Crystal record: Sr3CaSn2O8 (Amm2)

Sr3CaSn2O8 was built from Sr2SnO4 (I4/mmm) by replacing 25% of the Sr by Ca in an ordered pattern.

HSE06: hybrid DFT (VASP), gave the structure
r2SCAN: meta-GGA DFT (VASP), relaxed for itself
SevenNet-l3i5: machine-learned potential, relaxed for itself

Computing times, on virtual CPUs of a shared Intel Xeon server
Method | k-points | One run
HSE06 (VASP) | 3×3×3 | 12 min on 16 CPUs
r2SCAN (VASP) | 5×5×5 | 5.9 min on 2 CPUs
TASK (VASP) | 5×5×5 | 42 min on 1 CPU
HSE06+BSE (VASP) | 4×4×4 | 21 min on 16 CPUs
SevenNet-l3i5 | n/a | 1.3 s on 1 CPU
One run is the wall time to compute the 14-atom cell from scratch, at fixed geometry with those k-points, plus any analysis of its bands, orbitals and charges, which differs between methods. Semilocal runs correct the energies, forces and stresses of HSE06 (VASP) for a coarse k-mesh, and a single run's time leaves them out. The time of a method with +BSE in its name includes its semilocal bands and screening, but not the run whose gap it borrows.

A machine-learned potential finds that this structure, once disturbed, distorts and gains at least 32 meV per atom. The HSE06 k-mesh is coarse, which can put its gap about 0.05 eV off.

{"space_group": "Amm2 (No. 38)", "abc_angstrom": [5.723, 5.723, 12.458], "angles": [90, 90, 90], "sites": [["O", "8f", 0.2474, 0.2482, 0.4987], ["O", "2a", 0, 0, 0.1687], ["O", "2b", 0.5, 0, 0.6631], ["O", "2b", 0.5, 0, 0.3359], ["O", "2a", 0, 0, 0.8365], ["Ca", "2a", 0, 0, 0.3538], ["Sr", "2b", 0.5, 0, 0.8534], ["Sr", "2b", 0.5, 0, 0.1471], ["Sr", "2a", 0, 0, 0.6467], ["Sn", "2a", 0, 0, 0.0007], ["Sn", "2b", 0.5, 0, 0.4993]]}

Method | Band gap (eV) | Formation energy (eV/atom) | Volume per atom (Å³) | Harmonic-mean electron mass (m_e)
HSE06 | 4.52 | −2.452 | 14.57 | n/a
r2SCAN | 3.55 | −2.651 | 14.64 | 0.367
SevenNet-l3i5 | n/a | −2.360 | 15.09 | n/a

In HSE06 the gap is direct in this ordered cell; the valence edge is mainly O p; the conduction edge is mainly Sn s and O s. Excitons were added by the Bethe-Salpeter equation (HSE06+BSE, in VASP), on PBEsol bands moved rigidly to the gap of HSE06. The equation's k-mesh and limited bands can put its refractive index 5% off, or 10% near the absorption edge. HSE06's gap is often 1 to 3 eV too narrow in a wide-gap crystal, and about 1 eV in a thin film, which puts the excitons too low by as much, and an index up to 15% too high. In HSE06+BSE, the mean refractive index at 589 nm is 2.03.

At 0 K, SevenNet-l3i5 finds it unstable, with imaginary vibration at the zone centre (down to 144i cm⁻¹).